Relaxed structures: Au4CuSn3

In Au4CuSn3, one Cu atom in 4 was replaced by Ni or Cd. All runs used one cell of 32 atoms, in which the atoms and the lattice relaxed.

Au4CuSn3 (P-6m2), relaxed in r2SCAN:
{"group": "P-6m2", "cell": {"a": 4.161, "c": 11.469}, "sites": [["Au", "2i", "2/3", "1/3", 0.1154], ["Au", "2i", "2/3", "1/3", 0.3706], ["Cu", "1a", 0, 0, 0], ["Sn", "1b", 0, 0, 0.5], ["Sn", "2h", "1/3", "2/3", 0.2358]]}

Au4CuSn3 (P-6m2), relaxed in PBEsol:
{"group": "P-6m2", "cell": {"a": 4.145, "c": 11.323}, "sites": [["Au", "2i", "2/3", "1/3", 0.1158], ["Au", "2i", "2/3", "1/3", 0.3707], ["Cu", "1a", 0, 0, 0], ["Sn", "1b", 0, 0, 0.5], ["Sn", "2h", "1/3", "2/3", 0.2355]]}

Au4CuSn3 (P-6m2), relaxed in HSE06:
{"group": "P-6m2", "cell": {"a": 4.209, "c": 11.278}, "sites": [["Au", "2i", "2/3", "1/3", 0.1173], ["Au", "2i", "2/3", "1/3", 0.3714], ["Cu", "1a", 0, 0, 0], ["Sn", "1b", 0, 0, 0.5], ["Sn", "2h", "1/3", "2/3", 0.2362]]}

Ni substituting for Cu in Au4CuSn3 (P-6m2), 1 in 4, relaxed in r2SCAN:
{"group": "P-6m2", "cell": {"a": 8.33, "c": 11.405}, "sites": [["Au", "2h", "1/3", "2/3", 0.1158], ["Au", "2h", "1/3", "2/3", 0.3709], ["Au", "6n", 0.3276, 0.1638, 0.1154], ["Au", "6n", 0.3358, 0.1679, 0.3701], ["Cu", "3j", 0.5004, 0.0007, 0], ["Ni", "1a", 0, 0, 0], ["Sn", "1b", 0, 0, 0.5], ["Sn", "2i", "2/3", "1/3", 0.2279], ["Sn", "3k", 0.5003, 0.0007, 0.5], ["Sn", "6n", 0.1666, 0.3333, 0.2362]]}

Ni substituting for Cu in Au4CuSn3 (P-6m2), 1 in 4, relaxed in PBEsol:
{"group": "P-6m2", "cell": {"a": 8.294, "c": 11.268}, "sites": [["Au", "2h", "1/3", "2/3", 0.1162], ["Au", "2h", "1/3", "2/3", 0.3709], ["Au", "6n", 0.3278, 0.1639, 0.1158], ["Au", "6n", 0.3358, 0.1679, 0.3702], ["Cu", "3j", 0.5006, 0.0012, 0], ["Ni", "1a", 0, 0, 0], ["Sn", "1b", 0, 0, 0.5], ["Sn", "2i", "2/3", "1/3", 0.2275], ["Sn", "3k", 0.5003, 0.0005, 0.5], ["Sn", "6n", 0.1667, 0.3334, 0.2359]]}

Ni substituting for Cu in Au4CuSn3 (P-6m2), 1 in 4, relaxed in HSE06:
{"group": "P-6m2", "cell": {"a": 8.39, "c": 11.3}, "sites": [["Au", "2h", "1/3", "2/3", 0.1172], ["Au", "2h", "1/3", "2/3", 0.3718], ["Au", "6n", 0.3243, 0.1621, 0.1168], ["Au", "6n", 0.3375, 0.1687, 0.3707], ["Cu", "3j", 0.5014, 0.0028, 0], ["Ni", "1a", 0, 0, 0], ["Sn", "1b", 0, 0, 0.5], ["Sn", "2i", "2/3", "1/3", 0.2229], ["Sn", "3k", 0.5002, 0.0004, 0.5], ["Sn", "6n", 0.1669, 0.3338, 0.2381]]}

Cd substituting for Cu in Au4CuSn3 (P-6m2), 1 in 4, relaxed in r2SCAN:
{"group": "P-6m2", "cell": {"a": 8.39, "c": 11.411}, "sites": [["Au", "2h", "1/3", "2/3", 0.1158], ["Au", "2h", "1/3", "2/3", 0.3695], ["Au", "6n", 0.329, 0.1645, 0.3721], ["Au", "6n", 0.3507, 0.1753, 0.1175], ["Cd", "1a", 0, 0, 0], ["Cu", "3j", 0.0035, 0.5018, 0], ["Sn", "1b", 0, 0, 0.5], ["Sn", "2i", "2/3", "1/3", 0.2514], ["Sn", "3k", 0.0029, 0.5014, 0.5], ["Sn", "6n", 0.1665, 0.3329, 0.2344]]}

Cd substituting for Cu in Au4CuSn3 (P-6m2), 1 in 4, relaxed in PBEsol:
{"group": "P-6m2", "cell": {"a": 8.353, "c": 11.276}, "sites": [["Au", "2h", "1/3", "2/3", 0.1163], ["Au", "2h", "1/3", "2/3", 0.3696], ["Au", "6n", 0.3284, 0.1642, 0.3721], ["Au", "6n", 0.3516, 0.1758, 0.1178], ["Cd", "1a", 0, 0, 0], ["Cu", "3j", 0.0043, 0.5022, 0], ["Sn", "1b", 0, 0, 0.5], ["Sn", "2i", "2/3", "1/3", 0.2521], ["Sn", "3k", 0.0027, 0.5013, 0.5], ["Sn", "6n", 0.1663, 0.3326, 0.2337]]}

Cd substituting for Cu in Au4CuSn3 (P-6m2), 1 in 4, relaxed in HSE06:
{"group": "P-6m2", "cell": {"a": 8.465, "c": 11.276}, "sites": [["Au", "2h", "1/3", "2/3", 0.1177], ["Au", "2h", "1/3", "2/3", 0.3711], ["Au", "6n", 0.3295, 0.1647, 0.3726], ["Au", "6n", 0.3484, 0.1742, 0.1189], ["Cd", "1a", 0, 0, 0], ["Cu", "3j", 0.0049, 0.5024, 0], ["Sn", "1b", 0, 0, 0.5], ["Sn", "2i", "2/3", "1/3", 0.2503], ["Sn", "3k", 0.0017, 0.5009, 0.5], ["Sn", "6n", 0.1667, 0.3334, 0.2359]]}
